Relaxed structures: Li2CoCl4

In Li2CoCl4, one Co atom in 4 was replaced by Fe or Sb. All runs used one cell of 28 atoms, in which the atoms and the lattice relaxed.

Fe substituting for Co in Li2CoCl4 (Cmmm), 1 in 4, spin-polarized, relaxed in PBEsol (VASP) (doubtful: the cells may be in different spin or electronic states, so their differences needn't come from the stated change):
{"group": "Immm", "cell": {"a": 7.178, "b": 10.184, "c": 13.871}, "sites": [["Cl", "4g", 0, 0.2391, 0], ["Cl", "4h", 0, 0.2393, 0.5], ["Cl", "8l", 0, 0.2376, 0.2495], ["Cl", "8m", 0.2317, 0, 0.3761], ["Cl", "8m", 0.2319, 0, 0.1254], ["Co", "2c", 0, 0, 0.5], ["Co", "4i", 0, 0, 0.252], ["Fe", "2a", 0, 0, 0], ["Li", "16o", 0.2472, 0.2478, 0.3747]]}

Sb substituting for Co in Li2CoCl4 (Cmmm), 1 in 4, spin-polarized, relaxed in PBEsol (VASP) (doubtful: the cells may be in different spin or electronic states, so their differences needn't come from the stated change):
{"group": "Immm", "cell": {"a": 7.201, "b": 10.313, "c": 14.209}, "sites": [["Cl", "4g", 0, 0.2561, 0], ["Cl", "4h", 0, 0.2394, 0.5], ["Cl", "8l", 0, 0.2355, 0.249], ["Cl", "8m", 0.2329, 0, 0.3788], ["Cl", "8m", 0.2449, 0, 0.1374], ["Co", "2c", 0, 0, 0.5], ["Co", "4i", 0, 0, 0.2618], ["Li", "16o", 0.2403, 0.2402, 0.3708], ["Sb", "2a", 0, 0, 0]]}
